Relaxed structures: MoFeGa

Films of MoFeGa with (100) faces were cut to different thicknesses. Each has the bulk's composition, and bare surfaces. The in-plane lattice was held at the bulk's, and all atoms relaxed.

MoFeGa (I4mm), relaxed in PBEsol (VASP) (doubtful):
{"group": "I4mm", "cell": {"a": 2.822, "c": 9.679}, "sites": [["Fe", "2a", 0, 0, 0.3375], ["Ga", "2a", 0, 0, 0.9858], ["Mo", "2a", 0, 0, 0.6767]]}

The (100) surface of MoFeGa (I4mm), 4.3 Å film, relaxed in PBEsol (VASP) (doubtful):
9
Lattice="9.6763 0 0 0 2.8227 0 0 0 15.8364" pbc="T T F"
Ga 4.914 1.411 6.177
Fe 7.576 1.411 6.477
Mo 1.876 1.411 6.833
Fe 3.832 0 7.918
Mo 6.498 0 7.918
Ga 9.32 0 7.918
Mo 1.876 1.411 9.004
Fe 7.576 1.411 9.359
Ga 4.914 1.411 9.659

The (100) surface of MoFeGa (I4mm), 5.7 Å film, relaxed in PBEsol (VASP) (doubtful):
12
Lattice="9.6763 0 0 0 2.8227 0 0 0 17.2545" pbc="T T F"
Ga 4.939 1.411 6.387
Mo 2.152 1.411 6.634
Fe 7.381 1.411 6.735
Ga 9.407 0 7.191
Fe 3.642 0 8.025
Mo 6.346 0 8.302
Mo 1.508 1.411 8.952
Fe 8.48 1.411 9.229
Ga 4.569 1.411 10.063
Fe 2.543 0 10.52
Mo 6.99 0 10.621
Ga 0.101 0 10.868

The (100) surface of MoFeGa (I4mm), 7.1 Å film, relaxed in PBEsol (VASP) (doubtful):
15
Lattice="9.6763 0 0 0 2.8227 0 0 0 18.6727" pbc="T T F"
Ga 4.779 1.411 6.405
Mo 1.745 1.411 6.681
Fe 7.959 1.411 6.721
Fe 3.337 0 7.864
Mo 6.527 0 7.883
Ga 9.529 0 7.895
Mo 1.799 1.411 9.336
Ga 4.71 1.411 9.336
Fe 7.987 1.411 9.336
Fe 3.337 0 10.808
Mo 6.527 0 10.789
Ga 9.529 0 10.778
Mo 1.745 1.411 11.992
Fe 7.959 1.411 11.952
Ga 4.779 1.411 12.268
